Crystal record: ScNbRuRh (F-43m)

The starting structure is a calculated one from the Alexandria database (agm001312463).

Our DFT code relaxed the cell in r2SCAN, with our DFT code's soft PAW datasets, plane waves to 500 eV, Gaussian smearing of 0.1 eV. That geometry also served for the hybrid HSE06 (our DFT code). A copy was also relaxed with PBEsol (our DFT code) and the machine-learned potential SevenNet-0.

Computing times, on virtual CPUs of a shared AMD EPYC server
Method | k-points | One run
r2SCAN (our DFT code) | 10×10×10 | 24 s on 1 CPU
r2SCAN (VASP) | 10×10×10 | not given
PBEsol (our DFT code) | 10×10×10 | 21 s on 1 CPU
r2SCAN-L (VASP) | 10×10×10 | not given
r2SCAN+D3(BJ)-ATM (our DFT code) | 10×10×10 | 13 s on 1 CPU
HSE06 (our DFT code) | 10×10×10 | 37 s on 6 CPUs
SevenNet-0 | n/a | under 1 s on 1 CPU
One run is the wall time to compute the 4-atom cell from scratch, at fixed geometry with those k-points, plus any analysis of its bands, orbitals and charges, which differs between methods.

HSE06 tends to make a metal's bands too wide and its moments too large, so a GGA is often nearer to measurement. The density of states is a broadened average over interpolated bands, and can be 20% or more from the value at the Fermi level itself.

The crystal is cubic (F-43m). Its primitive cell in JSON:
{"lattice_angstrom": [[0.0, 3.1794, 3.1794], [3.1794, 0.0, 3.1794], [3.1794, 3.1794, 0.0]], "species": ["Sc", "Nb", "Ru", "Rh"], "fractional": [[0.0, 0.0, 0.0], [0.5, 0.5, 0.5], [0.75, 0.75, 0.75], [0.25, 0.25, 0.25]]}

At 0 K, PBEsol finds no imaginary vibration at the zone centre, though SevenNet-0 finds a vibration that is very soft or unstable.

Property | Method and value
Formation energy (eV/atom) | r2SCAN gives −0.600, PBEsol gives −0.531, SevenNet-0 gives −0.602
Volume per atom (Å³) | r2SCAN gives 16.07, PBEsol gives 15.72, SevenNet-0 gives 16.45
Bulk modulus (GPa) | PBEsol gives 201
Density of states at E_F (states/eV per atom) | r2SCAN gives 0.79, HSE06 gives 0.68, PBEsol gives 0.80
Shear modulus (GPa) | PBEsol gives 43
Debye temperature from elasticity (K) | PBEsol gives 294
Highest phonon at Γ (cm⁻¹) | PBEsol gives 260, SevenNet-0 gives 155

It has no band gap in r2SCAN, and the states at the Fermi level are mainly Nb d and Rh d. It has none in HSE06 either.